Ca3GeS (Pnma)

This crystal was modelled from Ca3GeO (Pnma) by replacing O by S, then relaxing it anew from a structure of space group Pnma.

How was it computed?
Our DFT code relaxed the cell in r2SCAN, with our DFT code's soft PAW datasets, plane waves to 500 eV, Gaussian smearing of 0.02 eV. That geometry also served for the hybrid HSE06 (VASP). A copy was also relaxed with PBEsol (our DFT code) and the machine-learned potential MACE-MPA-0.

Computing times, on virtual CPUs of a shared Intel Xeon (Granite Rapids) server
Method | k-points | One run
r2SCAN (our DFT code) | 3×2×3 | 54 s on 2 CPUs
r2SCAN (VASP) | 3×2×3 | not given
PBEsol (our DFT code) | 3×2×3 | 46 s on 1 CPU
r2SCAN+SOC (our DFT code) | 3×2×3 | 6.3 min on 4 CPUs
HSE06 (VASP) | 2×1×2 | not given
MACE-MPA-0 | n/a | under 1 s on 1 CPU
One run is the wall time to compute the 20-atom cell from scratch, at fixed geometry with those k-points, plus any analysis of its bands, orbitals and charges, which differs between methods.

An atom moved by 0.9 Å as the cell relaxed, so its bonds may not be those that it was built with. The formation energy's elemental references include the S8 molecule.

What does the calculation predict?
Property | Method and value
Band gap (eV) | r2SCAN gives 0.93, HSE06 gives 1.13, PBEsol gives 0.63
Formation energy (eV/atom) | r2SCAN gives −1.339, PBEsol gives −1.195, MACE-MPA-0 gives −1.133
Volume per atom (Å³) | r2SCAN gives 27.75, PBEsol gives 26.89, MACE-MPA-0 gives 28.36
Bulk modulus (GPa) | PBEsol gives 44, MACE-MPA-0 gives 39
Harmonic-mean electron mass (m_e) | r2SCAN gives 0.986, PBEsol gives 1.045
Harmonic-mean hole mass (m_e) | r2SCAN gives 0.86, PBEsol gives 0.78

In r2SCAN the gap is indirect; the valence edge is mainly Ge p and Ca d; the conduction edge is mainly Ca d.

What is known of its stability?
At 0 K, PBEsol finds no imaginary vibration at the zone centre.

Where are the atoms?
Orthorhombic, Pnma (No. 62), with a = 7.672 Å, b = 10.220 Å, c = 7.077 Å
S 4b (0, 0, 1/2)
Ca 8d (0.186, 0.0664, 0.181), 4c (0.057, 1/4, 0.632)
Ge 4c (0.418, 1/4, 0.477)